Relaxed structures: BaSrPt

In BaSrPt, one Pt atom in 8 was replaced by Cu or Pd. All runs used one cell of 24 atoms, in which the atoms and the lattice relaxed.

BaSrPt (F-43m), relaxed in r2SCAN (our DFT code):
{"group": "F-43m", "cell": {"a": 7.531}, "sites": [["Ba", "4a", 0, 0, 0], ["Pt", "4d", 0.25, 0.25, 0.75], ["Sr", "4b", 0, 0, 0.5]]}

BaSrPt (F-43m), relaxed in PBEsol (our DFT code):
{"group": "F-43m", "cell": {"a": 7.419}, "sites": [["Ba", "4a", 0, 0, 0], ["Pt", "4d", 0.25, 0.25, 0.75], ["Sr", "4b", 0, 0, 0.5]]}

BaSrPt (F-43m), relaxed in GAM (VASP):
{"group": "F-43m", "cell": {"a": 7.764}, "sites": [["Ba", "4a", 0, 0, 0], ["Pt", "4d", 0.25, 0.25, 0.75], ["Sr", "4b", 0, 0, 0.5]]}

Cu substituting for Pt in BaSrPt (F-43m), 1 in 8, spin-polarized, relaxed in r2SCAN (our DFT code):
{"group": "F-43m", "cell": {"a": 15.108}, "sites": [["Ba", "16e", 0.125, 0.125, 0.625], ["Ba", "16e", 0.1268, 0.1268, 0.1268], ["Cu", "4d", 0.25, 0.25, 0.75], ["Pt", "4c", 0.25, 0.25, 0.25], ["Pt", "24f", 0, 0, 0.25], ["Sr", "16e", 0.1204, 0.1204, 0.8796], ["Sr", "16e", 0.1237, 0.1237, 0.3763]]}

Cu substituting for Pt in BaSrPt (F-43m), 1 in 8, spin-polarized, relaxed in PBEsol (our DFT code):
{"group": "F-43m", "cell": {"a": 14.889}, "sites": [["Ba", "16e", 0.1248, 0.1248, 0.6248], ["Ba", "16e", 0.1272, 0.1272, 0.1272], ["Cu", "4d", 0.25, 0.25, 0.75], ["Pt", "4c", 0.25, 0.25, 0.25], ["Pt", "24f", 0, 0, 0.2501], ["Sr", "16e", 0.1199, 0.1199, 0.8801], ["Sr", "16e", 0.1239, 0.1239, 0.3761]]}

Cu substituting for Pt in BaSrPt (F-43m), 1 in 8, spin-polarized, relaxed in GAM (VASP):
{"group": "F-43m", "cell": {"a": 15.564}, "sites": [["Ba", "16e", 0.1246, 0.1246, 0.6246], ["Ba", "16e", 0.1271, 0.1271, 0.1271], ["Cu", "4d", 0.25, 0.25, 0.75], ["Pt", "4c", 0.25, 0.25, 0.25], ["Pt", "24f", 0, 0, 0.25], ["Sr", "16e", 0.1199, 0.1199, 0.8801], ["Sr", "16e", 0.1241, 0.1241, 0.3759]]}

Cu substituting for Pt in BaSrPt (F-43m), 1 in 8, spin-polarized, relaxed in HSE06 (our DFT code):
{"group": "F-43m", "cell": {"a": 15.203}, "sites": [["Ba", "16e", 0.1237, 0.1237, 0.6237], ["Ba", "16e", 0.127, 0.127, 0.127], ["Cu", "4d", 0.25, 0.25, 0.75], ["Pt", "4c", 0.25, 0.25, 0.25], ["Pt", "24f", 0, 0, 0.2499], ["Sr", "16e", 0.1197, 0.1197, 0.8803], ["Sr", "16e", 0.1246, 0.1246, 0.3754]]}

Pd substituting for Pt in BaSrPt (F-43m), 1 in 8, relaxed in r2SCAN (our DFT code):
{"group": "F-43m", "cell": {"a": 15.085}, "sites": [["Ba", "16e", 0.1249, 0.1249, 0.6249], ["Ba", "16e", 0.126, 0.126, 0.126], ["Pd", "4d", 0.25, 0.25, 0.75], ["Pt", "4c", 0.25, 0.25, 0.25], ["Pt", "24f", 0, 0, 0.2499], ["Sr", "16e", 0.1227, 0.1227, 0.8773], ["Sr", "16e", 0.1245, 0.1245, 0.3755]]}

Pd substituting for Pt in BaSrPt (F-43m), 1 in 8, relaxed in PBEsol (our DFT code):
{"group": "F-43m", "cell": {"a": 14.858}, "sites": [["Ba", "16e", 0.1247, 0.1247, 0.6247], ["Ba", "16e", 0.1258, 0.1258, 0.1258], ["Pd", "4d", 0.25, 0.25, 0.75], ["Pt", "4c", 0.25, 0.25, 0.25], ["Pt", "24f", 0, 0, 0.2499], ["Sr", "16e", 0.1232, 0.1232, 0.8768], ["Sr", "16e", 0.1247, 0.1247, 0.3753]]}

Pd substituting for Pt in BaSrPt (F-43m), 1 in 8, relaxed in GAM (VASP) (doubtful: this method may have relaxed the cell to another structure than the given one):
{"group": "F-43m", "cell": {"a": 15.685}, "sites": [["Ba", "16e", 0.1366, 0.1366, 0.6366], ["Ba", "16e", 0.1376, 0.1376, 0.1376], ["Pd", "4d", 0.25, 0.25, 0.75], ["Pt", "4c", 0.25, 0.25, 0.25], ["Pt", "24f", 0, 0, 0.2503], ["Sr", "16e", 0.1044, 0.1044, 0.8956], ["Sr", "16e", 0.1049, 0.1049, 0.3951]]}

Pd substituting for Pt in BaSrPt (F-43m), 1 in 8, relaxed in HSE06 (our DFT code):
{"group": "F-43m", "cell": {"a": 15.239}, "sites": [["Ba", "16e", 0.1255, 0.1255, 0.6255], ["Ba", "16e", 0.1269, 0.1269, 0.1269], ["Pd", "4d", 0.25, 0.25, 0.75], ["Pt", "4c", 0.25, 0.25, 0.25], ["Pt", "24f", 0, 0, 0.2498], ["Sr", "16e", 0.1217, 0.1217, 0.8783], ["Sr", "16e", 0.1237, 0.1237, 0.3763]]}
